Crystal record: MoW3Cr9 (R3m)

This crystal was modelled from W4Cr9 (R-3m) by replacing 25% of the W by Mo in an ordered pattern.

Method
Structure relaxed by r2SCAN in our DFT code. Relaxed separately: the hybrid HSE06 (our DFT code), PBEsol (our DFT code) and the machine-learned potential PET-OMat-S.

Computing times, on virtual CPUs of a shared Intel Xeon server
Method | k-points | One run
r2SCAN (our DFT code) | 8×8×8 | 3.2 min on 2 CPUs
r2SCAN (VASP) | 8×8×8 | not given
PBEsol (our DFT code) | 8×8×8 | 1.9 min on 2 CPUs
r2SCAN+rVV10 (our DFT code) | 8×8×8 | 3.4 min on 1 CPU
HSE06 (our DFT code) | 8×8×8 | 2.4 min on 16 CPUs
HSEsol (our DFT code) | 8×8×8 | 2.5 min on 16 CPUs
PET-OMat-S | n/a | under 1 s on 1 CPU
One run is the wall time to compute the 13-atom cell from scratch, at fixed geometry with those k-points, plus any analysis of its bands, orbitals and charges, which differs between methods.

The properties listed below are for a state with no moment on Cr. HSE06 tends to make a metal's bands too wide and its moments too large, so a GGA is often nearer to measurement. The density of states is a broadened average over interpolated bands, and can be 20% or more from the value at the Fermi level itself.

Structure
data_MoW3Cr9
_symmetry_space_group_name_H-M 'R3m'
_symmetry_Int_Tables_number 160
_cell_length_a 4.719
_cell_length_b 4.719
_cell_length_c 25.99
_cell_angle_alpha 90
_cell_angle_beta 90
_cell_angle_gamma 120
loop_
_atom_site_label
_atom_site_fract_x
_atom_site_fract_y
_atom_site_fract_z
Cr1 0 0 0.9999
Cr2 0 0 0.543
Cr3 0 0 0.4569
Cr4 0.331 0.1655 0.2567
Cr5 0.3354 0.1677 0.0766
Mo1 0 0 0.8325
W1 0 0 0.1675
W2 0 0 0.6489
W3 0 0 0.3513

Stability
At 0 K, PET-OMat-S finds no imaginary vibration in a supercell of 52 atoms. In r2SCAN it is unstable against its elements.

Properties
Method | Formation energy (eV/atom) | Volume per atom (Å³) | Bulk modulus (GPa) | Density of states within 0.4 eV of E_F (states/eV per atom)
r2SCAN | 0.290 | 12.85 | n/a | 1.05
HSE06 | 0.899 | 12.66 | n/a | 0.69
PBEsol | 0.078 | 12.67 | n/a | 1.13
PET-OMat-S | 0.087 | 13.08 | 240 | n/a

It has no band gap in r2SCAN, and the states at the Fermi level are mainly Cr d. It has none in HSE06 or HSEsol either.